Relaxed structures: AlB4Sb3As2

A uniaxial stress strained AlB4Sb3As2 along [11-20]. Positive strain is tensile. Indices refer to the conventional cell of the ordered crystal (R3m). The atoms and the rest of the lattice relaxed, so that the only stress is the imposed one.

AlB4Sb3As2 (R3m), relaxed in PBEsol (VASP):
{"group": "R3m", "cell": {"a": 3.591, "c": 47.603}, "sites": [["Al", "3a", 0, 0, 0.0073], ["As", "3a", 0, 0, 0.0596], ["As", "3a", 0, 0, 0.8478], ["B", "3a", 0, 0, 0.1947], ["B", "3a", 0, 0, 0.4064], ["B", "3a", 0, 0, 0.5925], ["B", "3a", 0, 0, 0.8045], ["Sb", "3a", 0, 0, 0.2427], ["Sb", "3a", 0, 0, 0.4543], ["Sb", "3a", 0, 0, 0.6403]]}

AlB4Sb3As2 (R3m), +0.75% uniaxial strain along [11-20], relaxed in PBEsol (VASP) (doubtful: the cells may differ in a second way, such as a distortion that only some of them made, so their differences needn't come from the stated change):
{"group": "Cm", "cell": {"a": 6.217, "b": 3.62, "c": 15.989, "beta": 98.56}, "sites": [["Al", "2a", 0.4831, 0.5, 0.9787], ["As", "2a", 0.1508, 0, 0.4565], ["As", "2a", 0.4574, 0.5, 0.8221], ["B", "2a", 0.1081, 0.5, 0.7814], ["B", "2a", 0.2001, 0, 0.5869], ["B", "2a", 0.3016, 0.5, 0.4158], ["B", "2a", 0.3938, 0, 0.2218], ["Sb", "2a", 0.0534, 0.5, 0.6372], ["Sb", "2a", 0.2471, 0.5, 0.2714], ["Sb", "2a", 0.3546, 0, 0.0782]]}

AlB4Sb3As2 (R3m), +1.5% uniaxial strain along [11-20], relaxed in PBEsol (VASP) (doubtful: the cells may differ in a second way, such as a distortion that only some of them made, so their differences needn't come from the stated change):
{"group": "Cm", "cell": {"a": 6.21, "b": 3.647, "c": 15.964, "beta": 98.42}, "sites": [["Al", "2a", 0.4831, 0.5, 0.9789], ["As", "2a", 0.151, 0, 0.4565], ["As", "2a", 0.4568, 0.5, 0.8222], ["B", "2a", 0.1075, 0.5, 0.7815], ["B", "2a", 0.1995, 0, 0.5871], ["B", "2a", 0.3017, 0.5, 0.4157], ["B", "2a", 0.3938, 0, 0.2219], ["Sb", "2a", 0.0534, 0.5, 0.6371], ["Sb", "2a", 0.2478, 0.5, 0.2712], ["Sb", "2a", 0.3554, 0, 0.078]]}

AlB4Sb3As2 (R3m), +2.25% uniaxial strain along [11-20], relaxed in PBEsol (VASP) (doubtful: the cells may differ in a second way, such as a distortion that only some of them made, so their differences needn't come from the stated change):
{"group": "Cm", "cell": {"a": 6.203, "b": 3.674, "c": 15.937, "beta": 98.31}, "sites": [["Al", "2a", 0.4827, 0.5, 0.9791], ["As", "2a", 0.1511, 0, 0.4564], ["As", "2a", 0.4569, 0.5, 0.8222], ["B", "2a", 0.1074, 0.5, 0.7816], ["B", "2a", 0.1991, 0, 0.5872], ["B", "2a", 0.3016, 0.5, 0.4157], ["B", "2a", 0.3934, 0, 0.2219], ["Sb", "2a", 0.0536, 0.5, 0.6371], ["Sb", "2a", 0.248, 0.5, 0.271], ["Sb", "2a", 0.3562, 0, 0.0778]]}

AlB4Sb3As2 (R3m), +2.25% uniaxial strain along [11-20], other dimensions held, relaxed in PBEsol (VASP):
{"group": "Cm", "cell": {"a": 6.223, "b": 3.674, "c": 15.991, "beta": 97.45}, "sites": [["Al", "2a", 0.0108, 0, 0.0207], ["As", "2a", 0.0542, 0, 0.178], ["As", "2a", 0.348, 0.5, 0.5435], ["B", "2a", 0.0977, 0.5, 0.778], ["B", "2a", 0.1958, 0, 0.5843], ["B", "2a", 0.304, 0.5, 0.4129], ["B", "2a", 0.4021, 0, 0.2187], ["Sb", "2a", 0.1404, 0.5, 0.9221], ["Sb", "2a", 0.2454, 0, 0.7288], ["Sb", "2a", 0.4516, 0, 0.363]]}
